Crystal record: Gd5Co6In11 (Cmmm)

The starting structure is that of Nd5Ni6In11 (Cmmm), with Nd replaced by Gd, and Ni replaced by Co.

Method
VASP relaxed the atoms and the lattice in PBE+U, with PBE PAW potentials (Co, In_d, Gd), a 520 eV cutoff, Gaussian smearing of 0.1 eV, U = 6 eV on Gd f and 3×3×6 k-points along the computed cell's own vectors. The spins are collinear and spin–orbit coupling is left out, so no moment has an orbital part. An atom's moment is the part within a sphere round it, so the atoms' moments needn't add up to the cell's. In a test, such moments on V to Ni lay typically 0.2 to 0.4 μB from measured ordered moments. In a test, a search of spin orders like the one below ended with antiparallel spins for three in four known antiferromagnets, and with parallel ones for seven in eight ferromagnets.

Computing times, on virtual CPUs of a shared Intel Xeon server
Method | k-points | Work | Runs | Total CPU time
PBE+U (VASP) | 3×3×6 | 1 cell of 22 atoms, relaxed | 5 | 74 h
A total includes any relaxation, mostly from another method's geometry, and further runs for band edges, spin states, other properties or references, whose cells and meshes can differ.

The PBE+U formation energy is against the pure elements, each relaxed by the same method, and has no fitted corrections. In a test on known compounds, such values lay typically 0.05 eV per atom from measured enthalpies, and over 0.18 in one case of ten. It doesn't show whether the crystal is stable against other compounds.

Structure
The crystal is orthorhombic (Cmmm). Its 22-atom cell in fractional coordinates:
a, b, c = 10.346, 10.346, 4.34 Å; α, β, γ = 90°, 90°, 89.83°
Co 0.0971 0.0971 0.5
Co 0.9029 0.9029 0.5
Co 0.7158 0.5585 0
Co 0.2842 0.4415 0
Co 0.4415 0.2842 0
Co 0.5585 0.7158 0
In 0.1523 0.5366 0.5
In 0.1556 0.8444 0.5
In 0.2754 0.2754 0.5
In 0.5366 0.1523 0.5
In 0.7246 0.7246 0.5
In 0.3055 0.6945 0
In 0.6945 0.3055 0
In 0.4634 0.8477 0.5
In 0.8477 0.4634 0.5
In 0.8444 0.1556 0.5
In 0 0 0
Gd 0.9556 0.6923 0
Gd 0.0444 0.3077 0
Gd 0.6923 0.9556 0
Gd 0.5 0.5 0.5
Gd 0.3077 0.0444 0

Spin moments in μB, in the same order of atoms:
PBE+U: −0.32 −0.32 −0.71 −0.71 −0.71 −0.71 0.01 0.00 0.00 0.01 0.00 0.01 0.01 0.01 0.01 0.00 0.01 6.97 6.97 6.97 6.96 6.97

Results
Net spin moment of the 22-atom cell: PBE+U gives 33.59 μB
Formation energy: PBE+U gives −0.267 eV/atom
Volume: PBE+U gives 21.12 Å³ per atom

In PBE+U the state given has antiparallel spins that don't cancel, and no gap or one of under 0.1 eV. Its spins started with sizes of 2.5 μB on Co and 7 μB on Gd. The crystal was first relaxed from a start with the spin of Gd opposed to those of the 3d metals, and one other pattern of signs was then tried at that geometry. The first state is the one given. The other had antiparallel spins that don't cancel, with a net moment of 36.64 μB for this cell, and lay 11 meV per atom of Co or Gd above it. An order that wasn't tried may lie lower. The relaxation kept the symmetry of the atoms and their starting spins. Any distortions of under 0.02 Å were then averaged out.